Relaxed structures: CsBC7

One point defect at a time was put into CsBC7: B vacancy; O interstitial. The perfect cell has 36 atoms. Its lattice was held, and the atoms relaxed.

A neutral B vacancy in CsBC7 (Amm2), 36-atom cell, spin-polarized, relaxed in PBEsol (VASP):
35
Lattice="-5.9372 5.0542 0 5.9372 5.0542 0 0 0 -8.7563" pbc="T T T"
Cs -3 5.054 -8.686
Cs 3 5.054 -8.686
C 0 1.246 -8.097
C 0 3.77 -8.05
C 0 6.339 -8.05
C 0 8.863 -8.097
C 0 2.508 -7.37
C 0 7.6 -7.37
C 0 0 -7.321
C 0 5.054 -7.316
B 0 2.504 -5.85
C 0 5.054 -5.853
B 0 7.605 -5.85
C 0 0 -5.821
C 0 1.212 -5.062
C 0 3.817 -5.126
C 0 6.291 -5.126
C 0 8.897 -5.062
Cs -2.969 2.527 -4.182
Cs 2.969 2.527 -4.182
C 0 3.804 -3.686
C 0 6.304 -3.686
C 0 1.239 -3.587
C 0 8.869 -3.587
C 0 5.054 -2.987
C 0 0 -2.864
C 0 2.547 -2.942
C 0 7.561 -2.942
C 0 2.532 -1.477
B 0 5.054 -1.488
C 0 7.577 -1.477
C 0 1.332 -0.772
C 0 8.777 -0.772
C 0 3.763 -0.727
C 0 6.345 -0.727

A neutral O interstitial in CsBC7 (Amm2), 36-atom cell, spin-polarized, relaxed in PBEsol (VASP):
{"group": "Cmm2", "cell": {"a": 10.108, "b": 11.874, "c": 8.756}, "sites": [["B", "4c", 0.25, 0.25, 0.83], ["B", "4e", 0, 0.2491, 0.3297], ["C", "4c", 0.25, 0.25, 0.1637], ["C", "4c", 0.25, 0.25, 0.3316], ["C", "4c", 0.25, 0.25, 0.6593], ["C", "4e", 0, 0.2468, 0.8319], ["C", "4e", 0, 0.2472, 0.1589], ["C", "4e", 0, 0.2481, 0.6638], ["C", "8f", 0.1217, 0.2469, 0.9158], ["C", "8f", 0.1236, 0.2471, 0.0794], ["C", "8f", 0.1264, 0.2488, 0.5793], ["C", "8f", 0.1283, 0.2486, 0.4156], ["Cs", "2a", 0, 0, 0.5222], ["Cs", "2b", 0, 0.5, 0.5128], ["Cs", "4d", 0.2273, 0.5, 0.029], ["O", "2b", 0, 0.5, 0.2021]]}
